Relaxed structures: SnS

In SnS, a fraction x of the S atoms was replaced by Se. Every composition used one cell of 16 atoms with 8 of these sites, and the atoms and the lattice relaxed.

Sn8Se7S (Cm), relaxed in rev-vdW-DF2 (VASP):
{"group": "Cm", "cell": {"a": 8.827, "b": 8.377, "c": 11.67, "beta": 90.01}, "sites": [["S", "2a", 0.3705, 0.5, 0.1479], ["Se", "2a", 0.1368, 0, 0.6436], ["Se", "2a", 0.1369, 0.5, 0.6464], ["Se", "2a", 0.3615, 0, 0.1442], ["Se", "4b", 0.1153, 0.2516, 0.3551], ["Se", "4b", 0.3863, 0.2499, 0.8567], ["Sn", "2a", 0.1719, 0.5, 0.8825], ["Sn", "2a", 0.1726, 0, 0.8791], ["Sn", "2a", 0.329, 0, 0.3794], ["Sn", "2a", 0.3318, 0.5, 0.3725], ["Sn", "4b", 0.0704, 0.2417, 0.12], ["Sn", "4b", 0.4225, 0.2499, 0.6203]]}

SnSe (Pnma), relaxed in rev-vdW-DF2 (VASP):
{"group": "Pnma", "cell": {"a": 11.715, "b": 4.21, "c": 4.42}, "sites": [["Se", "4c", 0.1442, 0.75, 0.5218], ["Sn", "4c", 0.1209, 0.25, 0.0944]]}
